Relaxed structures: Ca3Mn2O7

In Ca3Mn2O7, one Mn atom in 8 was replaced by Cr or Re. All runs used one cell of 48 atoms, in which the atoms and the lattice relaxed.

Ca3Mn2O7 (Cmc21), spin-polarized, not the ground state, relaxed in r2SCAN0:
{"group": "Cmc2_1", "cell": {"a": 19.223, "b": 5.208, "c": 5.204}, "sites": [["Ca", "4a", 0, 0.2513, 0.0061], ["Ca", "8b", 0.1863, 0.2551, 0.9582], ["Mn", "8b", 0.0981, 0.2497, 0.4796], ["O", "4a", 0, 0.1995, 0.4718], ["O", "8b", 0.0878, 0.463, 0.7669], ["O", "8b", 0.1064, 0.0363, 0.1937], ["O", "8b", 0.1949, 0.2862, 0.4839]]}

Cr substituting for Mn in Ca3Mn2O7 (Cmc21), 1 in 8, spin-polarized, not the ground state, relaxed in r2SCAN:
48
Lattice="-0.0033 -5.2471 5.2587 0.0016 -5.2429 -5.2545 9.6529 2.6241 -0.0054" pbc="T T T"
O 2.086 -5.034 -3.628
O 7.568 -2.417 -3.639
Ca 9.651 -1.305 -2.699
O 3.772 -6.772 -2.551
O 5.883 -4.153 -2.556
O 3.775 -1.529 -2.551
Mn 1.896 -6.553 -2.523
O -0.001 -6.252 -2.472
Mn 7.756 -3.932 -2.526
Ca 3.601 -3.901 -2.374
Ca 6.056 -1.279 -2.381
O 1.663 -8.078 -1.421
O 7.991 -5.45 -1.418
O 1.649 -2.838 -1.404
O 7.997 -0.203 -1.417
O 2.083 -5.454 -1.005
O 7.569 -2.826 -1.011
Ca 0.002 -6.577 -0.081
Ca 9.647 1.3 -0.065
Mn 1.893 -9.18 0.107
O 3.77 -8.964 0.072
Mn 7.757 -6.555 0.105
O 5.883 -6.331 0.076
Mn 1.893 -3.934 0.104
O 3.772 -3.708 0.067
Mn 7.759 -1.314 0.102
O 5.882 -1.092 0.07
O 9.649 -6.86 0.161
Ca 3.604 -6.582 0.244
Ca 6.052 -3.956 0.25
O 9.649 -1.628 0.166
Ca 6.052 1.281 0.244
Ca 3.599 -1.334 0.25
O 1.677 -7.658 1.204
O 7.994 -5.034 1.211
O 1.662 -2.411 1.209
O 7.988 0.205 1.209
O 2.097 -5.037 1.606
O 7.56 -2.419 1.619
Ca -0.003 -3.914 2.555
Cr 1.886 -6.555 2.734
O 5.88 -4.154 2.703
Mn 7.756 -3.931 2.732
O 9.645 -3.623 2.785
Ca 3.6 -3.902 2.873
Ca 6.051 -1.283 2.877
O 7.563 -2.826 4.249
O 2.064 -5.45 4.262

Cr substituting for Mn in Ca3Mn2O7 (Cmc21), 1 in 8, spin-polarized, not the ground state, relaxed in PBEsol:
48
Lattice="-0.0031 -5.2171 5.242 0.0028 -5.2179 -5.2429 9.5926 2.609 -0.0051" pbc="T T T"
O 2.091 -5.001 -3.614
O 7.508 -2.399 -3.625
Ca 9.587 -1.298 -2.719
O 3.756 -6.754 -2.551
O 5.841 -4.145 -2.556
O 3.75 -1.531 -2.557
Mn 1.886 -6.521 -2.521
O 0.002 -6.198 -2.465
Mn 7.705 -3.914 -2.524
Ca 3.584 -3.884 -2.351
Ca 6.019 -1.277 -2.359
O 1.636 -8.047 -1.431
O 7.959 -5.429 -1.424
O 1.633 -2.825 -1.42
O 7.965 -0.211 -1.422
O 2.088 -5.432 -1
O 7.509 -2.82 -1.005
Ca 0 -6.548 -0.112
Ca 9.582 1.292 -0.083
Mn 1.882 -9.132 0.099
O 3.755 -8.907 0.059
Mn 7.707 -6.519 0.099
O 5.842 -6.286 0.068
Mn 1.881 -3.913 0.1
O 3.753 -3.677 0.066
Mn 7.709 -1.307 0.096
O 5.84 -1.076 0.063
O -0.001 -9.456 0.17
O -0.001 -4.251 0.17
Ca 3.586 -6.552 0.254
Ca 6.016 -3.935 0.266
Ca 3.579 -1.325 0.274
Ca 6.016 1.274 0.262
O 1.655 -7.607 1.185
O 7.963 -5.001 1.199
O 1.634 -2.391 1.195
O 7.954 0.21 1.199
O 2.089 -5.009 1.612
O 7.504 -2.398 1.62
Ca 9.583 -1.274 2.515
Cr 1.868 -6.519 2.722
O 5.84 -4.145 2.688
Mn 7.705 -3.91 2.721
O 0 -6.194 2.788
Ca 3.579 -3.881 2.882
Ca 6.016 -1.276 2.887
O 7.504 -2.817 4.241
O 2.063 -5.433 4.257

Cr substituting for Mn in Ca3Mn2O7 (Cmc21), 1 in 8, spin-polarized, not the ground state, relaxed in r2SCAN+rVV10:
48
Lattice="-0.0039 -5.2305 5.2382 0.0016 -5.2244 -5.2322 9.6386 2.6158 -0.0065" pbc="T T T"
O 2.073 -5.013 -3.608
O 7.566 -2.405 -3.621
Ca 9.635 -1.302 -2.682
O 3.769 -6.741 -2.535
Mn 1.893 -6.531 -2.511
O -0.001 -6.238 -2.463
O 5.871 -4.13 -2.541
Mn 7.745 -3.918 -2.515
O 3.774 -1.515 -2.537
Ca 3.598 -3.888 -2.368
Ca 6.046 -1.276 -2.377
O 1.665 -8.055 -1.416
O 7.974 -5.434 -1.414
O 1.648 -2.828 -1.4
O 7.98 -0.204 -1.414
O 2.071 -5.438 -0.997
O 7.565 -2.818 -1.004
Ca 0.002 -6.553 -0.072
Ca 9.633 1.295 -0.064
Mn 1.889 -9.15 0.108
O 3.767 -8.944 0.077
Mn 7.746 -6.532 0.105
O 5.871 -6.318 0.081
Mn 1.89 -3.921 0.104
O 3.769 -3.703 0.071
Mn 7.747 -1.309 0.101
O 5.87 -1.095 0.074
O -0.003 -9.446 0.164
Ca 3.601 -6.557 0.239
Ca 6.041 -3.94 0.244
O 9.634 -1.614 0.16
Ca 3.596 -1.328 0.245
Ca 6.041 1.279 0.237
O 1.681 -7.631 1.198
O 7.977 -5.016 1.204
O 1.664 -2.4 1.202
O 7.972 0.207 1.201
O 2.088 -5.019 1.603
O 7.555 -2.408 1.615
Ca 9.635 -1.286 2.542
Cr 1.883 -6.534 2.724
O 5.868 -4.132 2.696
Mn 7.744 -3.917 2.721
O 9.628 -3.618 2.764
Ca 3.596 -3.89 2.855
Ca 6.039 -1.28 2.86
O 2.051 -5.437 4.249
O 7.561 -2.82 4.235

Cr substituting for Mn in Ca3Mn2O7 (Cmc21), 1 in 8, spin-polarized, not the ground state, relaxed in HSE06:
48
Lattice="-0.0043 -5.2493 5.2549 0.001 -5.2388 -5.2444 9.6191 2.625 -0.0074" pbc="T T T"
O 2.08 -5.043 -3.631
O 7.539 -2.425 -3.644
Ca 0.001 -3.927 -2.671
O 5.868 -4.15 -2.553
O 3.75 -6.77 -2.544
Mn 1.887 -6.549 -2.513
O -0.002 -6.254 -2.459
Mn 7.728 -3.928 -2.519
Ca 3.58 -3.896 -2.37
Ca 6.039 -1.275 -2.383
O 1.661 -8.065 -1.402
O 7.957 -5.437 -1.402
O 1.652 -2.83 -1.385
O 7.959 -0.191 -1.405
O 2.077 -5.441 -1.01
O 7.537 -2.811 -1.019
Ca 0.003 -6.57 -0.058
Ca 9.616 1.299 -0.057
Mn 1.884 -9.178 0.114
O 3.747 -8.963 0.071
Mn 7.73 -6.553 0.11
O 5.869 -6.331 0.074
Mn 1.887 -3.932 0.109
O 3.753 -3.702 0.067
Mn 7.73 -1.312 0.104
O 5.867 -1.087 0.068
O -0.004 -9.477 0.175
Ca 3.583 -6.584 0.237
Ca 6.035 -3.96 0.244
O 9.612 -1.616 0.165
Ca 3.579 -1.336 0.25
Ca 6.037 1.279 0.235
O 1.681 -7.67 1.218
O 7.958 -5.045 1.222
O 1.661 -2.419 1.222
O 7.954 0.195 1.219
O 2.088 -5.038 1.595
O 7.531 -2.431 1.608
Ca 0 -3.922 2.564
O 3.742 -6.772 2.702
Cr 1.884 -6.554 2.737
O 5.867 -4.157 2.699
Mn 7.725 -3.932 2.732
O -0.001 -6.267 2.777
Ca 3.58 -3.894 2.86
Ca 6.035 -1.277 2.866
O 7.542 -2.818 4.233
O 2.048 -5.443 4.251

Re substituting for Mn in Ca3Mn2O7 (Cmc21), 1 in 8, spin-polarized, not the ground state, relaxed in r2SCAN:
48
Lattice="0.0042 -5.3508 5.3419 -0.0006 -5.3584 -5.3494 9.5813 2.6738 0.0061" pbc="T T T"
O 7.508 -2.548 -3.768
O 2.078 -5.149 -3.714
Ca 9.487 -1.427 -2.752
O 3.724 -1.706 -2.675
Mn 1.866 -6.675 -2.566
O 5.803 -4.253 -2.587
Mn 7.655 -4.018 -2.565
O 9.58 -3.741 -2.574
O 3.802 -6.869 -2.55
Ca 3.594 -4.124 -2.357
Ca 6.069 -1.321 -2.438
O 1.603 -2.91 -1.506
O 1.665 -8.226 -1.436
O 7.922 -5.486 -1.362
O 7.979 -0.139 -1.362
O 7.54 -2.816 -1.098
O 2.038 -5.538 -1.036
Ca 9.511 -4.015 -0.156
O 3.764 -9.109 0.035
O 3.759 -3.735 0.031
O 5.816 -1.097 0.027
O 0.025 -9.722 0.13
Mn 1.883 -9.369 0.1
Ca 3.601 -6.774 0.079
Mn 7.687 -6.689 0.106
O 5.821 -6.423 0.079
Mn 1.878 -4.01 0.113
Mn 7.69 -1.35 0.11
Ca 9.472 1.342 0.111
Ca 6.06 -4.063 0.222
Ca 6.035 1.278 0.238
O 0.025 -4.359 0.255
Ca 3.614 -1.37 0.395
O 1.612 -7.747 1.191
O 1.685 -2.478 1.249
O 7.976 -5.209 1.315
O 7.874 0.117 1.327
O 7.481 -2.555 1.594
O 2.171 -5.146 1.693
Ca 9.521 -1.209 2.618
O 5.808 -4.319 2.741
Re 1.885 -6.693 2.775
Mn 7.64 -4.021 2.79
O 0.067 -6.325 2.872
Ca 3.601 -3.832 2.93
Ca 6.107 -1.259 2.911
O 2.158 -5.622 4.328
O 7.484 -2.826 4.26

Re substituting for Mn in Ca3Mn2O7 (Cmc21), 1 in 8, spin-polarized, not the ground state, relaxed in PBEsol:
48
Lattice="-0.0013 -5.2866 5.2917 0.0032 -5.293 -5.2981 9.5464 2.643 -0.0025" pbc="T T T"
O 2.096 -5.083 -3.672
O 7.473 -2.474 -3.701
Ca 9.49 -1.382 -2.756
O 5.794 -4.211 -2.579
O 3.741 -1.659 -2.634
O 3.778 -6.802 -2.534
Mn 1.865 -6.594 -2.545
Mn 7.636 -3.97 -2.549
O 9.544 -3.661 -2.548
Ca 6.036 -1.296 -2.392
Ca 3.584 -4.049 -2.323
O 1.632 -8.129 -1.435
O 7.922 -5.46 -1.397
O 1.62 -2.864 -1.419
O 7.949 -0.181 -1.394
O 7.492 -2.827 -1.052
O 2.053 -5.484 -1.024
Ca 9.503 -3.986 -0.179
O 3.756 -8.998 0.02
O 5.797 -1.086 0.035
O 0.01 -9.614 0.142
Mn 1.878 -9.254 0.093
Ca 3.589 -6.69 0.112
Mn 7.667 -6.604 0.099
O 5.805 -6.343 0.056
Mn 1.869 -3.96 0.108
O 3.749 -3.691 0.059
Mn 7.666 -1.335 0.098
Ca 9.458 1.319 0.056
O 0.007 -4.322 0.223
Ca 6.018 -4.001 0.258
Ca 5.998 1.267 0.251
Ca 3.581 -1.342 0.37
O 1.612 -7.726 1.195
O 1.649 -2.434 1.232
O 7.946 -5.107 1.252
O 7.875 0.154 1.265
O 2.118 -5.081 1.618
O 7.448 -2.478 1.612
Ca 9.496 -1.208 2.548
Re 1.867 -6.607 2.747
O 5.795 -4.248 2.706
O 0.013 -6.276 2.824
Mn 7.634 -3.964 2.757
Ca 3.571 -3.811 2.893
Ca 6.052 -1.26 2.909
O 2.124 -5.485 4.275
O 7.447 -2.829 4.253

Re substituting for Mn in Ca3Mn2O7 (Cmc21), 1 in 8, spin-polarized, not the ground state, relaxed in r2SCAN+rVV10:
48
Lattice="0.0044 -5.3338 5.3191 -0.0014 -5.341 -5.3262 9.5624 2.6658 0.0069" pbc="T T T"
O 7.5 -2.544 -3.754
O 2.063 -5.13 -3.696
O 3.719 -1.693 -2.658
Ca 9.47 -1.425 -2.731
Mn 1.862 -6.654 -2.554
O 5.788 -4.23 -2.57
Mn 7.64 -4.004 -2.554
O 9.56 -3.737 -2.565
O 3.797 -6.839 -2.536
Ca 3.585 -4.108 -2.355
Ca 6.055 -1.318 -2.436
O 1.596 -2.904 -1.492
O 1.666 -8.201 -1.428
O 7.901 -5.463 -1.352
O 7.967 -0.135 -1.352
O 7.532 -2.802 -1.096
O 2.025 -5.52 -1.028
Ca 9.492 -4.002 -0.147
O 3.758 -9.086 0.044
O 3.755 -3.728 0.033
O 5.803 -1.098 0.028
O 0.024 -9.688 0.119
Mn 1.878 -9.339 0.101
Ca 3.593 -6.749 0.079
Mn 7.673 -6.667 0.107
O 5.807 -6.408 0.089
Mn 1.874 -3.997 0.113
Mn 7.676 -1.345 0.11
Ca 9.457 1.336 0.114
Ca 6.047 -4.048 0.212
Ca 6.023 1.277 0.23
O 0.024 -4.342 0.255
Ca 3.608 -1.363 0.386
O 1.612 -7.731 1.184
O 1.686 -2.471 1.243
O 7.962 -5.195 1.313
O 7.854 0.114 1.325
O 7.469 -2.55 1.583
O 2.162 -5.124 1.682
Ca 9.501 -1.207 2.618
O 5.795 -4.301 2.734
Re 1.879 -6.671 2.764
Mn 7.627 -4.007 2.778
O 0.063 -6.306 2.855
Ca 3.596 -3.82 2.91
Ca 6.093 -1.255 2.893
O 7.473 -2.812 4.239
O 2.146 -5.597 4.317
